Relaxed structures: CoMn3

In CoMn3, every Mn atom was replaced by Cu, Pd or Pt. Each began in the structure of CoMn3, and the atoms and the lattice relaxed within its symmetry.

CoMn3 (P4/nmm), spin-polarized, relaxed in LDA (our DFT code):
{"group": "P4/nmm", "origin": 2, "cell": {"a": 2.413, "c": 13.669}, "sites": [["Co", "2c", 0.25, 0.25, 0.9361], ["Mn", "2c", 0.25, 0.25, 0.1839], ["Mn", "2c", 0.25, 0.25, 0.4357], ["Mn", "2c", 0.25, 0.25, 0.6878]]}

CoCu3 (P4/nmm), spin-polarized, relaxed in LDA (our DFT code):
{"group": "P4/nmm", "origin": 2, "cell": {"a": 2.471, "c": 13.979}, "sites": [["Co", "2c", 0.25, 0.25, 0.9442], ["Cu", "2c", 0.25, 0.25, 0.1823], ["Cu", "2c", 0.25, 0.25, 0.4364], ["Cu", "2c", 0.25, 0.25, 0.6907]]}

CoPd3 (P4/nmm), spin-polarized, relaxed in LDA (our DFT code):
{"group": "P4/nmm", "origin": 2, "cell": {"a": 2.653, "c": 14.997}, "sites": [["Co", "2c", 0.25, 0.25, 0.9514], ["Pd", "2c", 0.25, 0.25, 0.1667], ["Pd", "2c", 0.25, 0.25, 0.4336], ["Pd", "2c", 0.25, 0.25, 0.6994]]}

CoPt3 (P4/nmm), spin-polarized, relaxed in LDA (our DFT code):
{"group": "P4/nmm", "origin": 2, "cell": {"a": 2.696, "c": 15.047}, "sites": [["Co", "2c", 0.25, 0.25, 0.9513], ["Pt", "2c", 0.25, 0.25, 0.1651], ["Pt", "2c", 0.25, 0.25, 0.4335], ["Pt", "2c", 0.25, 0.25, 0.7]]}

CoPt3 (P4/nmm), held on the lattice of CoMn3, spin-polarized, relaxed in PBEsol (VASP):
{"group": "P4/nmm", "origin": 2, "cell": {"a": 2.436, "c": 13.844}, "sites": [["Co", "2c", 0.25, 0.25, 0.9541], ["Pt", "2c", 0.25, 0.25, 0.1607], ["Pt", "2c", 0.25, 0.25, 0.4322], ["Pt", "2c", 0.25, 0.25, 0.7036]]}

CoPt3 (P4/nmm), held on the lattice of CoMn3, spin-polarized, relaxed in LDA (our DFT code):
{"group": "P4/nmm", "origin": 2, "cell": {"a": 2.412, "c": 13.677}, "sites": [["Co", "2c", 0.25, 0.25, 0.9545], ["Pt", "2c", 0.25, 0.25, 0.1601], ["Pt", "2c", 0.25, 0.25, 0.4321], ["Pt", "2c", 0.25, 0.25, 0.7039]]}
